Computed properties of TaIr (P4/nmm)

This crystal was derived from TaRh (P4/nmm) by replacing Rh by Ir.

We optimised the atoms and lattice with plane-wave r2SCAN in VASP, keeping the symmetry. We then ran the hybrid HSE06 (VASP) and RPA@r2SCAN (VASP) on the result. For comparison we relaxed it with PBEsol (VASP).

Computing times, on virtual CPUs of a shared Intel Xeon server
Method | k-points | One run
r2SCAN (VASP) | 12×12×7 | not given
r2SCAN (GPAW) | 12×12×7 | 2.7 min on 6 CPUs
PBEsol (VASP) | 12×12×7 | not given
rSCAN (GPAW) | 12×12×7 | 3.1 min on 4 CPUs
SCAN+rVV10 (VASP) | 12×12×7 | not given
HSE06 (VASP) | 10×10×6 | not given
HSEsol (VASP) | 10×10×6 | not given
RPA@r2SCAN (VASP) | n/a | not given
One run is the wall time to compute the 4-atom cell from scratch, at fixed geometry with those k-points, plus any analysis of its bands, orbitals and charges, which differs between methods. HSE06 (VASP) takes its exact exchange from every second k-point along each axis. HSEsol (VASP) takes its exact exchange from every second k-point along each axis. The RPA's time for a cell covers about twenty starts of its program, on the primitive cell and several k-meshes, which count as one run.

A machine-learned potential finds that this structure, once disturbed, distorts and gains at least 29 meV per atom. The RPA's numerical error is about 5 meV per atom in a crystal with a clear gap and 15 in one without, or at times three times that, so it doesn't resolve smaller differences. The Fermi velocity is from interpolated bands, which at times puts it 10 to 20% too low. HSE06 tends to make a metal's bands too wide and its moments too large, so a GGA is often nearer to measurement. The density of states is a broadened average over interpolated bands, and can be 20% or more from the value at the Fermi level itself.

Tetragonal, P4/nmm (No. 129, origin choice 1), with a = 3.350 Å, c = 5.885 Å
Ir 2c (0, 1/2, 0.353)
Ta 2c (1/2, 0, 0.154)

Property | r2SCAN | HSE06 | PBEsol | RPA@r2SCAN
Formation energy (eV/atom) | −0.421 | n/a | −0.356 | −0.390
Volume per atom (Å³) | 16.51 | n/a | 16.18 | n/a
Density of states at E_F (states/eV per atom) | 0.84 | 0.62 | 0.86 | n/a
Highest phonon at Γ (cm⁻¹) | n/a | n/a | 174 | n/a
Mean Fermi velocity (10⁵ m/s) | 4.3 | 5.5 | 4.2 | n/a

It has no band gap in r2SCAN, and the states at the Fermi level are mainly Ir d and Ta d. It has none in HSE06 or HSEsol either.

At 0 K, PBEsol finds no imaginary vibration at the zone centre, though the machine-learned potential PET-OMat-S finds it unstable against strain.